Magnetic moments of MgNi3B2 (P6422)

The starting structure is Materials Project mp-571428.

VASP relaxed the atoms and the lattice in PBE, with PBE PAW potentials (B, Mg, Ni_pv), a 520 eV cutoff, Gaussian smearing of 0.1 eV and 6×6×3 k-points along the computed cell's own vectors. The spins are collinear and spin–orbit coupling is left out, so no moment has an orbital part. An atom's moment is the part within a sphere round it, so the atoms' moments needn't add up to the cell's.

Computing times, on virtual CPUs of a shared Intel Xeon server
Method | k-points | Work | Runs | Total CPU time
PBE (VASP) | 6×6×3 | 1 cell of 18 atoms, relaxed | 4 | 42 min
A total includes any relaxation, mostly from another method's geometry, and further runs for band edges, spin states, other properties or references, whose cells and meshes can differ.

The PBE formation energy is against the pure elements, each relaxed by the same method, and has no fitted corrections. In a test on known compounds, such values lay typically 0.05 eV per atom from measured enthalpies, and over 0.18 in one case of ten. It doesn't show whether the crystal is stable against other compounds.

The crystal is hexagonal, P6422 (No. 181), with a = 4.877 Å, c = 8.739 Å. These and the sites are of the conventional cell, and the computed one has 18 atoms.

Element | Site | Position | Spin moment in PBE (μB)
B | 6i | 0.6117, 0.2234, 0 | 0.00
Mg | 3a | 0, 0, 0 | 0.00
Ni | 6f | 0, 1/2, 0.1248 | 0.00
Ni | 3d | 1/2, 0, 1/2 | 0.00

Net spin moment of the 18-atom cell: PBE gives 0.00 μB
Formation energy: PBE gives −0.385 eV/atom
Volume: PBE gives 10.00 Å³ per atom

In PBE the state given has no atom with a moment of 0.1 μB or more, and no gap or one of under 0.1 eV. Its spins started with sizes of 1.5 μB on Ni. The crystal was first relaxed from a start with parallel spins, and two other patterns of signs were then tried at that geometry. Both ended with much the same moments as the first. An order that wasn't tried may lie lower. The relaxation kept the symmetry of the atoms and their starting spins. Any distortions of under 0.02 Å were then averaged out.

The measured lattice constant a is 4.8799 Å (Shahbazi et al., 2018), while PBE gives 4.877 Å. The measured lattice constant c is 8.7884 Å (Shahbazi et al., 2018), while PBE gives 8.739 Å.